Relaxed structures: MgLaIrGe2

In MgLaIrGe2, every Ir atom was replaced by Rh or Au. Each began in the structure of MgLaIrGe2, and the atoms and the lattice relaxed within its symmetry.

MgLaIrGe2 (I-4m2), relaxed in LDA (Quantum ESPRESSO):
{"group": "I-4m2", "cell": {"a": 4.127, "c": 10.997}, "sites": [["Ge", "4e", 0, 0, 0.3857], ["Ir", "2d", 0, 0.5, 0.75], ["La", "2a", 0, 0, 0], ["Mg", "2c", 0, 0.5, 0.25]]}

MgLaIrGe2 (I-4m2), relaxed in r2SCAN+SOC (our DFT code):
{"group": "I-4m2", "cell": {"a": 4.204, "c": 11.128}, "sites": [["Ge", "4e", 0, 0, 0.3842], ["Ir", "2d", 0, 0.5, 0.75], ["La", "2a", 0, 0, 0], ["Mg", "2c", 0, 0.5, 0.25]]}

MgLaIrGe2 (I-4m2), relaxed in r2SCAN-L (VASP):
{"group": "I-4m2", "cell": {"a": 4.197, "c": 11.194}, "sites": [["Ge", "4e", 0, 0, 0.3854], ["Ir", "2d", 0, 0.5, 0.75], ["La", "2a", 0, 0, 0], ["Mg", "2c", 0, 0.5, 0.25]]}

MgLaIrGe2 (I-4m2), relaxed in HSE03 (our DFT code):
{"group": "I-4m2", "cell": {"a": 4.193, "c": 11.133}, "sites": [["Ge", "4e", 0, 0, 0.3848], ["Ir", "2d", 0, 0.5, 0.75], ["La", "2a", 0, 0, 0], ["Mg", "2c", 0, 0.5, 0.25]]}

MgLaRhGe2 (I-4m2), relaxed in LDA (Quantum ESPRESSO):
{"group": "I-4m2", "cell": {"a": 4.128, "c": 11.013}, "sites": [["Ge", "4e", 0, 0, 0.3865], ["La", "2a", 0, 0, 0], ["Mg", "2c", 0, 0.5, 0.25], ["Rh", "2d", 0, 0.5, 0.75]]}

MgLaRhGe2 (I-4m2), relaxed in HSE03 (our DFT code):
{"group": "I-4m2", "cell": {"a": 4.199, "c": 11.176}, "sites": [["Ge", "4e", 0, 0, 0.3862], ["La", "2a", 0, 0, 0], ["Mg", "2c", 0, 0.5, 0.25], ["Rh", "2d", 0, 0.5, 0.75]]}

MgLaAuGe2 (I-4m2), relaxed in PBEsol (our DFT code):
{"group": "I-4m2", "cell": {"a": 4.269, "c": 11.326}, "sites": [["Au", "2d", 0, 0.5, 0.75], ["Ge", "4e", 0, 0, 0.3906], ["La", "2a", 0, 0, 0], ["Mg", "2c", 0, 0.5, 0.25]]}

MgLaAuGe2 (I-4m2), relaxed in LDA (Quantum ESPRESSO):
{"group": "I-4m2", "cell": {"a": 4.233, "c": 11.172}, "sites": [["Au", "2d", 0, 0.5, 0.75], ["Ge", "4e", 0, 0, 0.3902], ["La", "2a", 0, 0, 0], ["Mg", "2c", 0, 0.5, 0.25]]}

MgLaAuGe2 (I-4m2), relaxed in r2SCAN+SOC (our DFT code):
{"group": "I-4m2", "cell": {"a": 4.328, "c": 11.246}, "sites": [["Au", "2d", 0, 0.5, 0.75], ["Ge", "4e", 0, 0, 0.3893], ["La", "2a", 0, 0, 0], ["Mg", "2c", 0, 0.5, 0.25]]}

MgLaAuGe2 (I-4m2), relaxed in r2SCAN-L (VASP):
{"group": "I-4m2", "cell": {"a": 4.313, "c": 11.447}, "sites": [["Au", "2d", 0, 0.5, 0.75], ["Ge", "4e", 0, 0, 0.3907], ["La", "2a", 0, 0, 0], ["Mg", "2c", 0, 0.5, 0.25]]}

MgLaAuGe2 (I-4m2), relaxed in HSE03 (our DFT code):
{"group": "I-4m2", "cell": {"a": 4.323, "c": 11.352}, "sites": [["Au", "2d", 0, 0.5, 0.75], ["Ge", "4e", 0, 0, 0.3904], ["La", "2a", 0, 0, 0], ["Mg", "2c", 0, 0.5, 0.25]]}

MgLaAuGe2 (I-4m2), relaxed in HSE06 (our DFT code):
{"group": "I-4m2", "cell": {"a": 4.325, "c": 11.302}, "sites": [["Au", "2d", 0, 0.5, 0.75], ["Ge", "4e", 0, 0, 0.3901], ["La", "2a", 0, 0, 0], ["Mg", "2c", 0, 0.5, 0.25]]}
